Relaxed structures: CaTl2I4

Films of CaTl2I4 with (100) faces were cut to different thicknesses. Each has the bulk's composition, and bare surfaces. Indices refer to the conventional cell of the ordered crystal (C2/m). The in-plane lattice was held at the bulk's, and all atoms relaxed.

CaTl2I4 (C2/m), relaxed in PBEsol (GPAW):
{"group": "C2/m", "cell": {"a": 14.656, "b": 4.608, "c": 9.396, "beta": 118.35}, "sites": [["Ca", "2a", 0, 0, 0], ["I", "4i", 0.0947, 0, 0.372], ["I", "4i", 0.152, 0.5, 0.0347], ["Tl", "4i", 0.1825, 0.5, 0.6672]]}

The (100) surface of CaTl2I4 (C2/m), 6.5 Å film, relaxed in PBEsol (GPAW):
7
Lattice="9.3864 0 0 0 4.6061 0 0 0 17.8637" pbc="T T F"
I 3.024 0 6.859
Tl 9.272 0 7.513
I 6.437 2.303 8.074
Ca 3.509 2.303 8.932
I 0.581 2.303 9.79
Tl 7.132 0 10.351
I 3.994 0 11.005

The (100) surface of CaTl2I4 (C2/m), 13.0 Å film, relaxed in PBEsol (GPAW):
14
Lattice="9.3864 0 0 0 4.6061 0 0 0 24.3828" pbc="T T F"
I 3.02 0 6.887
Tl 9.236 0 7.926
I 6.659 2.303 8.507
Ca 3.641 2.303 8.86
I 0.84 2.303 10.174
I 4.137 0 10.977
Tl 7.488 0 11.061
Tl 3.04 2.303 13.322
I 6.39 2.303 13.406
I 0.301 0 14.209
Ca 6.886 0 15.523
I 3.868 0 15.876
Tl 1.292 2.303 16.457
I 7.507 2.303 17.496

The (100) surface of CaTl2I4 (C2/m), 19.6 Å film, relaxed in PBEsol (GPAW):
21
Lattice="9.3864 0 0 0 4.6061 0 0 0 30.9018" pbc="T T F"
I 2.836 0 7.012
Tl 9.055 0 7.866
I 6.358 2.303 8.426
Ca 3.386 2.303 9.018
I 0.534 2.303 10.128
Tl 7.158 0 10.847
I 3.856 0 11.155
I 6.51 2.303 13.395
Tl 3.107 2.303 13.771
I 0.554 0 14.68
Ca 7.018 0 15.451
I 4.096 0 16.221
Tl 1.543 2.303 17.131
I 7.527 2.303 17.506
I 0.794 0 19.747
Tl 6.879 0 20.055
I 4.116 2.303 20.773
Ca 1.264 2.303 21.883
I 7.679 2.303 22.476
Tl 4.981 0 23.035
I 1.815 0 23.89
